Relaxed structures: MnCo2Al

Biaxial strain was applied to MnCo2Al in the (111) plane. Positive strain is tensile. The atoms and the rest of the lattice relaxed, so that the only stress is the imposed one.

MnCo2Al (Fm-3m), spin-polarized, relaxed in LDA (CP2K):
{"group": "Fm-3m", "cell": {"a": 5.56}, "sites": [["Al", "4b", 0, 0, 0.5], ["Co", "8c", 0.25, 0.25, 0.25], ["Mn", "4a", 0, 0, 0]]}

MnCo2Al (Fm-3m), -1.2% biaxial strain in the (111) plane, spin-polarized, relaxed in r2SCAN (our DFT code):
{"group": "R-3m", "cell": {"a": 3.955, "c": 9.855}, "sites": [["Al", "3b", 0, 0, 0.5], ["Co", "6c", 0, 0, 0.25], ["Mn", "3a", 0, 0, 0]]}

MnCo2Al (Fm-3m), -1.2% biaxial strain in the (111) plane, spin-polarized, relaxed in PBEsol (our DFT code):
{"group": "R-3m", "cell": {"a": 3.93, "c": 9.8}, "sites": [["Al", "3b", 0, 0, 0.5], ["Co", "6c", 0, 0, 0.2502], ["Mn", "3a", 0, 0, 0]]}

MnCo2Al (Fm-3m), -1.2% biaxial strain in the (111) plane, spin-polarized, relaxed in AM05 (VASP):
{"group": "R-3m", "cell": {"a": 3.925, "c": 9.789}, "sites": [["Al", "3b", 0, 0, 0.5], ["Co", "6c", 0, 0, 0.2502], ["Mn", "3a", 0, 0, 0]]}

MnCo2Al (Fm-3m), -1.2% biaxial strain in the (111) plane, spin-polarized, relaxed in r2SCAN+rVV10 (our DFT code):
{"group": "R-3m", "cell": {"a": 3.945, "c": 9.828}, "sites": [["Al", "3b", 0, 0, 0.5], ["Co", "6c", 0, 0, 0.25], ["Mn", "3a", 0, 0, 0]]}

MnCo2Al (Fm-3m), +1.2% biaxial strain in the (111) plane, spin-polarized, relaxed in r2SCAN (our DFT code):
{"group": "R-3m", "cell": {"a": 4.051, "c": 9.763}, "sites": [["Al", "3b", 0, 0, 0.5], ["Co", "6c", 0, 0, 0.25], ["Mn", "3a", 0, 0, 0]]}

MnCo2Al (Fm-3m), +1.2% biaxial strain in the (111) plane, spin-polarized, relaxed in PBEsol (our DFT code):
{"group": "R-3m", "cell": {"a": 4.025, "c": 9.691}, "sites": [["Al", "3b", 0, 0, 0.5], ["Co", "6c", 0, 0, 0.2498], ["Mn", "3a", 0, 0, 0]]}

MnCo2Al (Fm-3m), +1.2% biaxial strain in the (111) plane, spin-polarized, relaxed in AM05 (VASP):
{"group": "R-3m", "cell": {"a": 4.02, "c": 9.679}, "sites": [["Al", "3b", 0, 0, 0.5], ["Co", "6c", 0, 0, 0.2498], ["Mn", "3a", 0, 0, 0]]}

MnCo2Al (Fm-3m), +1.2% biaxial strain in the (111) plane, spin-polarized, relaxed in r2SCAN+rVV10 (our DFT code):
{"group": "R-3m", "cell": {"a": 4.04, "c": 9.737}, "sites": [["Al", "3b", 0, 0, 0.5], ["Co", "6c", 0, 0, 0.25], ["Mn", "3a", 0, 0, 0]]}

MnCo2Al (Fm-3m), +2.4% biaxial strain in the (111) plane, spin-polarized, relaxed in r2SCAN (our DFT code):
{"group": "R-3m", "cell": {"a": 4.099, "c": 9.726}, "sites": [["Al", "3b", 0, 0, 0.5], ["Co", "6c", 0, 0, 0.2501], ["Mn", "3a", 0, 0, 0]]}

MnCo2Al (Fm-3m), +2.4% biaxial strain in the (111) plane, spin-polarized, relaxed in PBEsol (our DFT code):
{"group": "R-3m", "cell": {"a": 4.073, "c": 9.645}, "sites": [["Al", "3b", 0, 0, 0.5], ["Co", "6c", 0, 0, 0.2497], ["Mn", "3a", 0, 0, 0]]}

MnCo2Al (Fm-3m), +2.4% biaxial strain in the (111) plane, spin-polarized, relaxed in AM05 (VASP):
{"group": "R-3m", "cell": {"a": 4.068, "c": 9.633}, "sites": [["Al", "3b", 0, 0, 0.5], ["Co", "6c", 0, 0, 0.2496], ["Mn", "3a", 0, 0, 0]]}

MnCo2Al (Fm-3m), +2.4% biaxial strain in the (111) plane, spin-polarized, relaxed in OFR2 (VASP):
{"group": "R-3m", "cell": {"a": 4.073, "c": 9.652}, "sites": [["Al", "3b", 0, 0, 0.5], ["Co", "6c", 0, 0, 0.2498], ["Mn", "3a", 0, 0, 0]]}

MnCo2Al (Fm-3m), +2.4% biaxial strain in the (111) plane, spin-polarized, relaxed in r2SCAN+rVV10 (our DFT code):
{"group": "R-3m", "cell": {"a": 4.088, "c": 9.7}, "sites": [["Al", "3b", 0, 0, 0.5], ["Co", "6c", 0, 0, 0.25], ["Mn", "3a", 0, 0, 0]]}

MnCo2Al (Fm-3m), +2.4% biaxial strain in the (111) plane, spin-polarized, relaxed in HSE06 (our DFT code) (doubtful):
{"group": "R-3m", "cell": {"a": 4.338, "c": 10.343}, "sites": [["Al", "3b", 0, 0, 0.5], ["Co", "6c", 0, 0, 0.2506], ["Mn", "3a", 0, 0, 0]]}

MnCo2Al (Fm-3m), +2.4% biaxial strain in the (111) plane, spin-polarized, relaxed in LDA (CP2K):
{"group": "R-3m", "cell": {"a": 4.026, "c": 9.528}, "sites": [["Al", "3b", 0, 0, 0.5], ["Co", "6c", 0, 0, 0.2498], ["Mn", "3a", 0, 0, 0]]}

MnCo2Al (Fm-3m), +2.4% biaxial strain in the (111) plane, other dimensions held, spin-polarized, relaxed in r2SCAN (our DFT code):
{"group": "R-3m", "cell": {"a": 4.099, "c": 9.806}, "sites": [["Al", "3b", 0, 0, 0.5], ["Co", "6c", 0, 0, 0.2501], ["Mn", "3a", 0, 0, 0]]}

MnCo2Al (Fm-3m), +2.4% biaxial strain in the (111) plane, other dimensions held, spin-polarized, relaxed in PBEsol (our DFT code):
{"group": "R-3m", "cell": {"a": 4.073, "c": 9.742}, "sites": [["Al", "3b", 0, 0, 0.5], ["Co", "6c", 0, 0, 0.2498], ["Mn", "3a", 0, 0, 0]]}

MnCo2Al (Fm-3m), +2.4% biaxial strain in the (111) plane, other dimensions held, spin-polarized, relaxed in AM05 (VASP):
{"group": "R-3m", "cell": {"a": 4.068, "c": 9.731}, "sites": [["Al", "3b", 0, 0, 0.5], ["Co", "6c", 0, 0, 0.2497], ["Mn", "3a", 0, 0, 0]]}

MnCo2Al (Fm-3m), +2.4% biaxial strain in the (111) plane, other dimensions held, spin-polarized, relaxed in r2SCAN+rVV10 (our DFT code):
{"group": "R-3m", "cell": {"a": 4.088, "c": 9.78}, "sites": [["Al", "3b", 0, 0, 0.5], ["Co", "6c", 0, 0, 0.25], ["Mn", "3a", 0, 0, 0]]}
